Relaxed structures: ScPd5Al4

In ScPd5Al4, every Sc atom was replaced by Y, La, Lu or Hf. Each began in the structure of ScPd5Al4, and the atoms and the lattice relaxed within its symmetry.

ScPd5Al4 (P4/mmm), relaxed in PBEsol (our DFT code):
{"group": "P4/mmm", "cell": {"a": 3.064, "c": 15.676}, "sites": [["Al", "2g", 0, 0, 0.2118], ["Al", "2g", 0, 0, 0.4048], ["Pd", "1d", 0.5, 0.5, 0.5], ["Pd", "2h", 0.5, 0.5, 0.1201], ["Pd", "2h", 0.5, 0.5, 0.3102], ["Sc", "1a", 0, 0, 0]]}

ScPd5Al4 (P4/mmm), relaxed in vdW-DF3-opt2 (Quantum ESPRESSO):
{"group": "P4/mmm", "cell": {"a": 3.083, "c": 15.731}, "sites": [["Al", "2g", 0, 0, 0.2113], ["Al", "2g", 0, 0, 0.4046], ["Pd", "1d", 0.5, 0.5, 0.5], ["Pd", "2h", 0.5, 0.5, 0.1193], ["Pd", "2h", 0.5, 0.5, 0.3099], ["Sc", "1a", 0, 0, 0]]}

ScPd5Al4 (P4/mmm), relaxed in r2SCAN+SOC (our DFT code):
{"group": "P4/mmm", "cell": {"a": 3.077, "c": 15.741}, "sites": [["Al", "2g", 0, 0, 0.2124], ["Al", "2g", 0, 0, 0.4051], ["Pd", "1d", 0.5, 0.5, 0.5], ["Pd", "2h", 0.5, 0.5, 0.1211], ["Pd", "2h", 0.5, 0.5, 0.3107], ["Sc", "1a", 0, 0, 0]]}

ScPd5Al4 (P4/mmm), relaxed in HSE03 (our DFT code):
{"group": "P4/mmm", "cell": {"a": 3.074, "c": 15.82}, "sites": [["Al", "2g", 0, 0, 0.2116], ["Al", "2g", 0, 0, 0.4043], ["Pd", "1d", 0.5, 0.5, 0.5], ["Pd", "2h", 0.5, 0.5, 0.1206], ["Pd", "2h", 0.5, 0.5, 0.31], ["Sc", "1a", 0, 0, 0]]}

ScPd5Al4 (P4/mmm), relaxed in HSE06 (our DFT code):
{"group": "P4/mmm", "cell": {"a": 3.072, "c": 15.812}, "sites": [["Al", "2g", 0, 0, 0.2117], ["Al", "2g", 0, 0, 0.4042], ["Pd", "1d", 0.5, 0.5, 0.5], ["Pd", "2h", 0.5, 0.5, 0.1206], ["Pd", "2h", 0.5, 0.5, 0.3101], ["Sc", "1a", 0, 0, 0]]}

YPd5Al4 (P4/mmm), relaxed in PBEsol (our DFT code):
{"group": "P4/mmm", "cell": {"a": 3.093, "c": 15.935}, "sites": [["Al", "2g", 0, 0, 0.2194], ["Al", "2g", 0, 0, 0.4075], ["Pd", "1d", 0.5, 0.5, 0.5], ["Pd", "2h", 0.5, 0.5, 0.1322], ["Pd", "2h", 0.5, 0.5, 0.3161], ["Y", "1a", 0, 0, 0]]}

YPd5Al4 (P4/mmm), relaxed in r2SCAN+SOC (our DFT code):
{"group": "P4/mmm", "cell": {"a": 3.109, "c": 15.989}, "sites": [["Al", "2g", 0, 0, 0.22], ["Al", "2g", 0, 0, 0.4077], ["Pd", "1d", 0.5, 0.5, 0.5], ["Pd", "2h", 0.5, 0.5, 0.1329], ["Pd", "2h", 0.5, 0.5, 0.3165], ["Y", "1a", 0, 0, 0]]}

YPd5Al4 (P4/mmm), relaxed in HSE03 (our DFT code):
{"group": "P4/mmm", "cell": {"a": 3.111, "c": 16.023}, "sites": [["Al", "2g", 0, 0, 0.2188], ["Al", "2g", 0, 0, 0.407], ["Pd", "1d", 0.5, 0.5, 0.5], ["Pd", "2h", 0.5, 0.5, 0.1325], ["Pd", "2h", 0.5, 0.5, 0.316], ["Y", "1a", 0, 0, 0]]}

YPd5Al4 (P4/mmm), relaxed in HSE06 (our DFT code):
{"group": "P4/mmm", "cell": {"a": 3.108, "c": 16.017}, "sites": [["Al", "2g", 0, 0, 0.2189], ["Al", "2g", 0, 0, 0.407], ["Pd", "1d", 0.5, 0.5, 0.5], ["Pd", "2h", 0.5, 0.5, 0.1324], ["Pd", "2h", 0.5, 0.5, 0.316], ["Y", "1a", 0, 0, 0]]}

LaPd5Al4 (P4/mmm), relaxed in PBEsol (our DFT code):
{"group": "P4/mmm", "cell": {"a": 3.108, "c": 16.191}, "sites": [["Al", "2g", 0, 0, 0.2248], ["Al", "2g", 0, 0, 0.4094], ["La", "1a", 0, 0, 0], ["Pd", "1d", 0.5, 0.5, 0.5], ["Pd", "2h", 0.5, 0.5, 0.1428], ["Pd", "2h", 0.5, 0.5, 0.3223]]}

LaPd5Al4 (P4/mmm), relaxed in r2SCAN+SOC (our DFT code):
{"group": "P4/mmm", "cell": {"a": 3.124, "c": 16.289}, "sites": [["Al", "2g", 0, 0, 0.2259], ["Al", "2g", 0, 0, 0.4098], ["La", "1a", 0, 0, 0], ["Pd", "1d", 0.5, 0.5, 0.5], ["Pd", "2h", 0.5, 0.5, 0.1444], ["Pd", "2h", 0.5, 0.5, 0.3231]]}

LaPd5Al4 (P4/mmm), relaxed in HSE03 (our DFT code):
{"group": "P4/mmm", "cell": {"a": 3.128, "c": 16.315}, "sites": [["Al", "2g", 0, 0, 0.2244], ["Al", "2g", 0, 0, 0.4092], ["La", "1a", 0, 0, 0], ["Pd", "1d", 0.5, 0.5, 0.5], ["Pd", "2h", 0.5, 0.5, 0.145], ["Pd", "2h", 0.5, 0.5, 0.3236]]}

LaPd5Al4 (P4/mmm), relaxed in HSE06 (our DFT code):
{"group": "P4/mmm", "cell": {"a": 3.127, "c": 16.294}, "sites": [["Al", "2g", 0, 0, 0.2244], ["Al", "2g", 0, 0, 0.4092], ["La", "1a", 0, 0, 0], ["Pd", "1d", 0.5, 0.5, 0.5], ["Pd", "2h", 0.5, 0.5, 0.145], ["Pd", "2h", 0.5, 0.5, 0.3237]]}

LuPd5Al4 (P4/mmm), relaxed in PBEsol (our DFT code):
{"group": "P4/mmm", "cell": {"a": 3.085, "c": 15.811}, "sites": [["Al", "2g", 0, 0, 0.2167], ["Al", "2g", 0, 0, 0.4064], ["Lu", "1a", 0, 0, 0], ["Pd", "1d", 0.5, 0.5, 0.5], ["Pd", "2h", 0.5, 0.5, 0.1267], ["Pd", "2h", 0.5, 0.5, 0.3134]]}

LuPd5Al4 (P4/mmm), relaxed in r2SCAN+SOC (our DFT code):
{"group": "P4/mmm", "cell": {"a": 3.096, "c": 15.876}, "sites": [["Al", "2g", 0, 0, 0.2172], ["Al", "2g", 0, 0, 0.4066], ["Lu", "1a", 0, 0, 0], ["Pd", "1d", 0.5, 0.5, 0.5], ["Pd", "2h", 0.5, 0.5, 0.1271], ["Pd", "2h", 0.5, 0.5, 0.3137]]}

LuPd5Al4 (P4/mmm), relaxed in HSE03 (our DFT code):
{"group": "P4/mmm", "cell": {"a": 3.103, "c": 15.93}, "sites": [["Al", "2g", 0, 0, 0.2168], ["Al", "2g", 0, 0, 0.4062], ["Lu", "1a", 0, 0, 0], ["Pd", "1d", 0.5, 0.5, 0.5], ["Pd", "2h", 0.5, 0.5, 0.1281], ["Pd", "2h", 0.5, 0.5, 0.3139]]}

LuPd5Al4 (P4/mmm), relaxed in HSE06 (our DFT code):
{"group": "P4/mmm", "cell": {"a": 3.1, "c": 15.93}, "sites": [["Al", "2g", 0, 0, 0.2169], ["Al", "2g", 0, 0, 0.4061], ["Lu", "1a", 0, 0, 0], ["Pd", "1d", 0.5, 0.5, 0.5], ["Pd", "2h", 0.5, 0.5, 0.1282], ["Pd", "2h", 0.5, 0.5, 0.3139]]}

HfPd5Al4 (P4/mmm), relaxed in PBEsol (our DFT code):
{"group": "P4/mmm", "cell": {"a": 3.023, "c": 16.11}, "sites": [["Al", "2g", 0, 0, 0.2135], ["Al", "2g", 0, 0, 0.405], ["Hf", "1a", 0, 0, 0], ["Pd", "1d", 0.5, 0.5, 0.5], ["Pd", "2h", 0.5, 0.5, 0.1221], ["Pd", "2h", 0.5, 0.5, 0.3091]]}

HfPd5Al4 (P4/mmm), relaxed in vdW-DF3-opt2 (Quantum ESPRESSO):
{"group": "P4/mmm", "cell": {"a": 3.037, "c": 16.199}, "sites": [["Al", "2g", 0, 0, 0.2131], ["Al", "2g", 0, 0, 0.405], ["Hf", "1a", 0, 0, 0], ["Pd", "1d", 0.5, 0.5, 0.5], ["Pd", "2h", 0.5, 0.5, 0.1213], ["Pd", "2h", 0.5, 0.5, 0.3089]]}

HfPd5Al4 (P4/mmm), relaxed in r2SCAN+SOC (our DFT code):
{"group": "P4/mmm", "cell": {"a": 3.058, "c": 15.941}, "sites": [["Al", "2g", 0, 0, 0.2141], ["Al", "2g", 0, 0, 0.4053], ["Hf", "1a", 0, 0, 0], ["Pd", "1d", 0.5, 0.5, 0.5], ["Pd", "2h", 0.5, 0.5, 0.1221], ["Pd", "2h", 0.5, 0.5, 0.3101]]}

HfPd5Al4 (P4/mmm), relaxed in HSE03 (our DFT code):
{"group": "P4/mmm", "cell": {"a": 3.04, "c": 16.193}, "sites": [["Al", "2g", 0, 0, 0.213], ["Al", "2g", 0, 0, 0.4047], ["Hf", "1a", 0, 0, 0], ["Pd", "1d", 0.5, 0.5, 0.5], ["Pd", "2h", 0.5, 0.5, 0.1221], ["Pd", "2h", 0.5, 0.5, 0.3086]]}

HfPd5Al4 (P4/mmm), relaxed in HSE06 (our DFT code):
{"group": "P4/mmm", "cell": {"a": 3.039, "c": 16.173}, "sites": [["Al", "2g", 0, 0, 0.213], ["Al", "2g", 0, 0, 0.4046], ["Hf", "1a", 0, 0, 0], ["Pd", "1d", 0.5, 0.5, 0.5], ["Pd", "2h", 0.5, 0.5, 0.1218], ["Pd", "2h", 0.5, 0.5, 0.3082]]}

YPd5Al4 (P4/mmm), held on the lattice of ScPd5Al4, relaxed in r2SCAN (our DFT code):
{"group": "P4/mmm", "cell": {"a": 3.077, "c": 15.742}, "sites": [["Al", "2g", 0, 0, 0.2197], ["Al", "2g", 0, 0, 0.4075], ["Pd", "1d", 0.5, 0.5, 0.5], ["Pd", "2h", 0.5, 0.5, 0.1322], ["Pd", "2h", 0.5, 0.5, 0.3162], ["Y", "1a", 0, 0, 0]]}

YPd5Al4 (P4/mmm), held on the lattice of ScPd5Al4, relaxed in PBEsol (our DFT code):
{"group": "P4/mmm", "cell": {"a": 3.064, "c": 15.677}, "sites": [["Al", "2g", 0, 0, 0.2191], ["Al", "2g", 0, 0, 0.4073], ["Pd", "1d", 0.5, 0.5, 0.5], ["Pd", "2h", 0.5, 0.5, 0.1315], ["Pd", "2h", 0.5, 0.5, 0.3159], ["Y", "1a", 0, 0, 0]]}

YPd5Al4 (P4/mmm), held on the lattice of ScPd5Al4, relaxed in r2SCAN+SOC (our DFT code):
{"group": "P4/mmm", "cell": {"a": 3.077, "c": 15.741}, "sites": [["Al", "2g", 0, 0, 0.2197], ["Al", "2g", 0, 0, 0.4075], ["Pd", "1d", 0.5, 0.5, 0.5], ["Pd", "2h", 0.5, 0.5, 0.1322], ["Pd", "2h", 0.5, 0.5, 0.3162], ["Y", "1a", 0, 0, 0]]}

YPd5Al4 (P4/mmm), held on the lattice of ScPd5Al4, relaxed in HSE03 (our DFT code):
{"group": "P4/mmm", "cell": {"a": 3.074, "c": 15.817}, "sites": [["Al", "2g", 0, 0, 0.2186], ["Al", "2g", 0, 0, 0.4069], ["Pd", "1d", 0.5, 0.5, 0.5], ["Pd", "2h", 0.5, 0.5, 0.1317], ["Pd", "2h", 0.5, 0.5, 0.3156], ["Y", "1a", 0, 0, 0]]}

YPd5Al4 (P4/mmm), held on the lattice of ScPd5Al4, relaxed in HSE06 (our DFT code):
{"group": "P4/mmm", "cell": {"a": 3.072, "c": 15.809}, "sites": [["Al", "2g", 0, 0, 0.2186], ["Al", "2g", 0, 0, 0.4069], ["Pd", "1d", 0.5, 0.5, 0.5], ["Pd", "2h", 0.5, 0.5, 0.1316], ["Pd", "2h", 0.5, 0.5, 0.3156], ["Y", "1a", 0, 0, 0]]}
